InGa3Sc2N6 (R3)

InGa3Sc2N6 was modelled from InGa3Al2N6 (R3; itself made from GaAlN2 by substitution) by replacing Al by Sc.

r2SCAN: meta-GGA DFT (VASP), gave the structure
HSE06: hybrid DFT (VASP), at the r2SCAN geometry
PBEsol: plane-wave DFT (VASP), relaxed for itself

Computing times, on virtual CPUs of a shared Intel Xeon server
Method | k-points | One run
r2SCAN (VASP) | 6×6×6 | 4.8 min on 4 CPUs
PBEsol (VASP) | 6×6×6 | 3.6 min on 2 CPUs
LAK (VASP) | 6×6×6 | 6.5 min on 4 CPUs
HSE06 (VASP) | 3×3×3 | 8.9 min on 12 CPUs
One run is the wall time to compute the 12-atom cell from scratch, at fixed geometry with those k-points, plus any analysis of its bands, orbitals and charges, which differs between methods.

The crystal is trigonal (R3). Its primitive cell in fractional coordinates:
a, b, c = 6.376, 6.376, 6.376 Å; α, β, γ = 54.05°, 54.05°, 54.05°
N 0.3721 0.7135 0.0521
N 0.2027 0.2027 0.2027
N 0.7135 0.0521 0.3721
N 0.5321 0.5321 0.5321
N 0.0521 0.3721 0.7135
N 0.8683 0.8683 0.8683
Sc 0.3348 0.3348 0.3348
Sc 0.0005 0.0005 0.0005
Ga 0.498 0.8343 0.1625
Ga 0.8343 0.1625 0.498
Ga 0.1625 0.498 0.8343
In 0.6655 0.6655 0.6655

Sc has 4 N at 2.05 to 2.15 Å; In has 4 N at 2.11 to 2.17 Å; Ga has 4 N at 1.94 to 2.02 Å.

Property | Method and value
Band gap (eV) | r2SCAN gives 2.24, HSE06 gives 3.01, PBEsol gives 1.90
Formation energy (eV/atom) | PBEsol gives −0.831
Volume per atom (Å³) | r2SCAN gives 13.15, PBEsol gives 12.99
Harmonic-mean electron mass (m_e) | PBEsol gives 0.204

In r2SCAN the gap is direct; the valence edge is mainly N p; the conduction edge is mainly N s and Ga s.

At 0 K, the machine-learned potential PET-OMat-S finds no imaginary vibration at the zone centre.